Computed properties of ThCu2Ge2 (P4/nmm)

ThCu2Ge2 was built from ThCu2Sn2 (P4/nmm) by replacing Sn by Ge.

r2SCAN: meta-GGA DFT (our DFT code), gave the structure
PBEsol: plane-wave DFT (our DFT code), relaxed for itself
PET-MAD-S 1.6: machine-learned potential, relaxed for itself

Computing times, on virtual CPUs of a shared Intel Xeon (Granite Rapids) server
Method | k-points | One run
r2SCAN (our DFT code) | 7×7×3 | 90 s on 1 CPU
r2SCAN (VASP) | 7×7×3 | not given
PBEsol (our DFT code) | 7×7×3 | 43 s on 1 CPU
r2SCAN+SOC (our DFT code) | 7×7×3 | 2.4 min on 8 CPUs
PET-MAD-S 1.6 | n/a | under 1 s on 1 CPU
One run is the wall time to compute the 10-atom cell from scratch, at fixed geometry with those k-points, plus any analysis of its bands, orbitals and charges, which differs between methods.

The density of states is a broadened average over interpolated bands, and can be 20% or more from the value at the Fermi level itself.

The crystal is tetragonal (P4/nmm). Its primitive cell in JSON:
{"lattice_angstrom": [[-4.2206, 0.0, 0.0], [0.0, -4.2206, 0.0], [0.0, 0.0, 9.8635]], "species": ["Cu", "Cu", "Cu", "Cu", "Ge", "Ge", "Ge", "Ge", "Th", "Th"], "fractional": [[0.0, 0.0, 0.0], [0.5, 0.5, 0.0], [0.5, 0.0, 0.3721], [0.0, 0.5, 0.6279], [0.5, 0.0, 0.1306], [0.0, 0.0, 0.5], [0.5, 0.5, 0.5], [0.0, 0.5, 0.8694], [0.0, 0.5, 0.245], [0.5, 0.0, 0.755]]}

Property | r2SCAN | PBEsol | PET-MAD-S 1.6
Formation energy (eV/atom) | −0.520 | −0.540 | −0.498
Volume per atom (Å³) | 17.57 | 17.15 | 17.48
Bulk modulus (GPa) | n/a | 129 | 112
Density of states at E_F (states/eV per atom) | 0.26 | 0.30 | n/a
Shear modulus (GPa) | n/a | 54 | 37
Debye temperature from elasticity (K) | n/a | 304 | 255
Highest phonon at Γ (cm⁻¹) | n/a | 252 | 253

It has no band gap in r2SCAN.

A sample of this composition has been made, with a cell that fits I4/mmm (Sikirica et al., 1964).

At 0 K, PBEsol finds no imaginary vibration at the zone centre.